Crystal record: La4YSi2O12 (Cm)

This crystal was derived from Y5Ge2O12 (C2/m) by replacing Ge by Si, then replacing 80% of the Y by La in an ordered pattern.

Method
r2SCAN: meta-GGA DFT, gave the structure
HSE06: hybrid DFT, relaxed for itself

Computing times, on virtual CPUs of a shared AMD EPYC server
Method | k-points | One run
r2SCAN | 6×6×5 | 3.4 min on 1 CPU
HSE06 | 6×6×5 | 1.8 min on 8 CPUs
One run is the wall time to compute the 19-atom cell from scratch, at fixed geometry with those k-points, plus any analysis of its bands, orbitals and charges, which differs between methods.

A machine-learned potential finds that this structure, once disturbed, distorts and gains at least 57 meV per atom. HSE06 tends to make a metal's bands too wide and its moments too large, so a GGA is often nearer to measurement. The density of states is a broadened average over interpolated bands, and can be 20% or more from the value at the Fermi level itself.

Structure
The crystal is monoclinic (Cm). Its primitive cell in extended XYZ format, in Å:
19
Lattice="6.301 -2.8774 -0.0613 6.301 2.8774 -0.0613 -2.268 0 7.3062" pbc="T T T"
O 11.08 0 4.649
O 11.814 0 2.357
O 4.791 0 4.699
O 5.523 0 2.384
O 8.142 -1.486 0.552
O 2.235 1.402 6.758
O 2.235 -1.402 6.758
O 8.142 1.486 0.552
O 6.822 -1.423 4.087
O 3.511 1.383 3.014
O 3.511 -1.383 3.014
O 6.822 1.423 4.087
Si 5.163 -1.484 3.555
Si 5.163 1.484 3.555
La -0.01 0 0.065
La 6.71 0 6.184
La 2.343 0 4.816
La 8.008 0 2.396
Y 3.606 0 1.048

Properties
Formation energy (eV/atom): r2SCAN gives −3.336, HSE06 gives −3.163
Volume per atom (Å³): r2SCAN gives 13.90, HSE06 gives 13.82
Density of states within 0.4 eV of E_F (states/eV per atom): r2SCAN gives 0.57, HSE06 gives 0.33

It has no band gap in r2SCAN, and the states at the Fermi level are mainly O p. It has none in HSE06 either.

Stability
At 0 K, r2SCAN finds no imaginary vibration at the zone centre, though the machine-learned potential SevenNet-0 finds it unstable, with imaginary vibration at the zone centre (down to 99i cm⁻¹).